Relaxed structures: Zn2SSe

In Zn2SSe, every Zn atom was replaced by Mg or Cd. Each began in the structure of Zn2SSe, and the atoms and the lattice relaxed within its symmetry.

Zn2SSe (P-4m2), relaxed in PBE (VASP):
{"group": "P-4m2", "cell": {"a": 3.956, "c": 11.165}, "sites": [["S", "2g", 0, 0.5, 0.8819], ["Se", "2g", 0, 0.5, 0.3682], ["Zn", "1a", 0, 0, 0], ["Zn", "1d", 0, 0, 0.5], ["Zn", "2f", 0.5, 0.5, 0.2363]]}

Zn2SSe (P-4m2), relaxed in r2SCAN+D3(BJ) (GPAW):
{"group": "P-4m2", "cell": {"a": 3.883, "c": 10.953}, "sites": [["S", "2g", 0, 0.5, 0.8817], ["Se", "2g", 0, 0.5, 0.3684], ["Zn", "1a", 0, 0, 0], ["Zn", "1d", 0, 0, 0.5], ["Zn", "2f", 0.5, 0.5, 0.2365]]}

Zn2SSe (P-4m2), relaxed in RPBE (SIESTA):
{"group": "P-4m2", "cell": {"a": 3.993, "c": 11.285}, "sites": [["S", "2g", 0, 0.5, 0.8829], ["Se", "2g", 0, 0.5, 0.3672], ["Zn", "1a", 0, 0, 0], ["Zn", "1d", 0, 0, 0.5], ["Zn", "2f", 0.5, 0.5, 0.2342]]}

Mg2SSe (P-4m2), relaxed in PBE (VASP):
{"group": "P-4m2", "cell": {"a": 4.136, "c": 11.645}, "sites": [["Mg", "1a", 0, 0, 0], ["Mg", "1d", 0, 0, 0.5], ["Mg", "2f", 0.5, 0.5, 0.2356], ["S", "2g", 0, 0.5, 0.8826], ["Se", "2g", 0, 0.5, 0.3676]]}

Mg2SSe (P-4m2), relaxed in RPBE (SIESTA):
{"group": "P-4m2", "cell": {"a": 4.2, "c": 11.84}, "sites": [["Mg", "1a", 0, 0, 0], ["Mg", "1d", 0, 0, 0.5], ["Mg", "2f", 0.5, 0.5, 0.236], ["S", "2g", 0, 0.5, 0.8824], ["Se", "2g", 0, 0.5, 0.3678]]}

Cd2SSe (P-4m2), relaxed in PBE (VASP):
{"group": "P-4m2", "cell": {"a": 4.291, "c": 12.118}, "sites": [["Cd", "1a", 0, 0, 0], ["Cd", "1d", 0, 0, 0.5], ["Cd", "2f", 0.5, 0.5, 0.2373], ["S", "2g", 0, 0.5, 0.8815], ["Se", "2g", 0, 0.5, 0.3686]]}

Cd2SSe (P-4m2), relaxed in RPBE (SIESTA):
{"group": "P-4m2", "cell": {"a": 4.323, "c": 12.196}, "sites": [["Cd", "1a", 0, 0, 0], ["Cd", "1d", 0, 0, 0.5], ["Cd", "2f", 0.5, 0.5, 0.2363], ["S", "2g", 0, 0.5, 0.8819], ["Se", "2g", 0, 0.5, 0.3682]]}
